Relaxed structures: TiSn3S8

In TiSn3S8, every Ti atom was replaced by Zr, Hf or Pt. Each began in the structure of TiSn3S8, and the atoms and the lattice relaxed within its symmetry.

TiSn3S8 (R-3m), relaxed in r2SCAN (our DFT code):
{"group": "R-3m", "cell": {"a": 7.376, "c": 17.489}, "sites": [["S", "6c", 0, 0, 0.251], ["S", "18h", 0.0154, 0.5077, 0.247], ["Sn", "9e", 0, 0.5, 0], ["Ti", "3b", 0, 0, 0.5]]}

TiSn3S8 (R-3m), relaxed in GAM (VASP):
{"group": "R-3m", "cell": {"a": 7.484, "c": 17.673}, "sites": [["S", "6c", 0, 0, 0.2526], ["S", "18h", 0.0218, 0.5109, 0.2476], ["Sn", "9e", 0, 0.5, 0], ["Ti", "3b", 0, 0, 0.5]]}

TiSn3S8 (R-3m), relaxed in BLYP (SIESTA):
{"group": "R-3m", "cell": {"a": 7.752, "c": 17.965}, "sites": [["S", "6c", 0, 0, 0.251], ["S", "18h", 0.0235, 0.5118, 0.2458], ["Sn", "9e", 0, 0.5, 0], ["Ti", "3b", 0, 0, 0.5]]}

ZrSn3S8 (R-3m), relaxed in r2SCAN (our DFT code):
{"group": "R-3m", "cell": {"a": 7.386, "c": 18.161}, "sites": [["S", "6c", 0, 0, 0.2541], ["S", "18h", 0.007, 0.5035, 0.2514], ["Sn", "9e", 0, 0.5, 0], ["Zr", "3b", 0, 0, 0.5]]}

ZrSn3S8 (R-3m), relaxed in GAM (VASP):
{"group": "R-3m", "cell": {"a": 7.489, "c": 18.36}, "sites": [["S", "6c", 0, 0, 0.2557], ["S", "18h", 0.0137, 0.5069, 0.2517], ["Sn", "9e", 0, 0.5, 0], ["Zr", "3b", 0, 0, 0.5]]}

ZrSn3S8 (R-3m), relaxed in BLYP (SIESTA):
{"group": "R-3m", "cell": {"a": 7.746, "c": 18.629}, "sites": [["S", "6c", 0, 0, 0.254], ["S", "18h", 0.0146, 0.5073, 0.2499], ["Sn", "9e", 0, 0.5, 0], ["Zr", "3b", 0, 0, 0.5]]}

HfSn3S8 (R-3m), relaxed in r2SCAN (our DFT code):
{"group": "R-3m", "cell": {"a": 7.384, "c": 18.031}, "sites": [["Hf", "3b", 0, 0, 0.5], ["S", "6c", 0, 0, 0.2536], ["S", "18h", 0.0083, 0.5042, 0.2505], ["Sn", "9e", 0, 0.5, 0]]}

HfSn3S8 (R-3m), relaxed in GAM (VASP):
{"group": "R-3m", "cell": {"a": 7.488, "c": 18.204}, "sites": [["Hf", "3b", 0, 0, 0.5], ["S", "6c", 0, 0, 0.2551], ["S", "18h", 0.0153, 0.5077, 0.2507], ["Sn", "9e", 0, 0.5, 0]]}

HfSn3S8 (R-3m), relaxed in BLYP (SIESTA):
{"group": "R-3m", "cell": {"a": 7.743, "c": 18.518}, "sites": [["Hf", "3b", 0, 0, 0.5], ["S", "6c", 0, 0, 0.2536], ["S", "18h", 0.0164, 0.5082, 0.2489], ["Sn", "9e", 0, 0.5, 0]]}

PtSn3S8 (R-3m), relaxed in r2SCAN (our DFT code):
{"group": "R-3m", "cell": {"a": 7.358, "c": 17.651}, "sites": [["Pt", "3b", 0, 0, 0.5], ["S", "6c", 0, 0, 0.2502], ["S", "18h", 0.0255, 0.5128, 0.2453], ["Sn", "9e", 0, 0.5, 0]]}

PtSn3S8 (R-3m), relaxed in GAM (VASP):
{"group": "R-3m", "cell": {"a": 7.462, "c": 17.792}, "sites": [["Pt", "3b", 0, 0, 0.5], ["S", "6c", 0, 0, 0.2518], ["S", "18h", 0.0313, 0.5156, 0.2455], ["Sn", "9e", 0, 0.5, 0]]}

PtSn3S8 (R-3m), relaxed in BLYP (SIESTA):
{"group": "R-3m", "cell": {"a": 7.708, "c": 18.269}, "sites": [["Pt", "3b", 0, 0, 0.5], ["S", "6c", 0, 0, 0.2509], ["S", "18h", 0.0309, 0.5154, 0.2449], ["Sn", "9e", 0, 0.5, 0]]}

HfSn3S8 (R-3m), held on the lattice of TiSn3S8, relaxed in r2SCAN (our DFT code):
{"group": "R-3m", "cell": {"a": 7.376, "c": 17.489}, "sites": [["Hf", "3b", 0, 0, 0.5], ["S", "6c", 0, 0, 0.2511], ["S", "18h", 0.0052, 0.5026, 0.2497], ["Sn", "9e", 0, 0.5, 0]]}

HfSn3S8 (R-3m), held on the lattice of TiSn3S8, relaxed in PBEsol (our DFT code):
{"group": "R-3m", "cell": {"a": 7.329, "c": 17.229}, "sites": [["Hf", "3b", 0, 0, 0.5], ["S", "6c", 0, 0, 0.2491], ["S", "18h", 0.0013, 0.5007, 0.2485], ["Sn", "9e", 0, 0.5, 0]]}

HfSn3S8 (R-3m), held on the lattice of TiSn3S8, relaxed in GAM (VASP):
{"group": "R-3m", "cell": {"a": 7.484, "c": 17.673}, "sites": [["Hf", "3b", 0, 0, 0.5], ["S", "6c", 0, 0, 0.2527], ["S", "18h", 0.0127, 0.5063, 0.2501], ["Sn", "9e", 0, 0.5, 0]]}

HfSn3S8 (R-3m), held on the lattice of TiSn3S8, relaxed in BLYP (SIESTA):
{"group": "R-3m", "cell": {"a": 7.753, "c": 17.965}, "sites": [["Hf", "3b", 0, 0, 0.5], ["S", "6c", 0, 0, 0.251], ["S", "18h", 0.0143, 0.5072, 0.2483], ["Sn", "9e", 0, 0.5, 0]]}
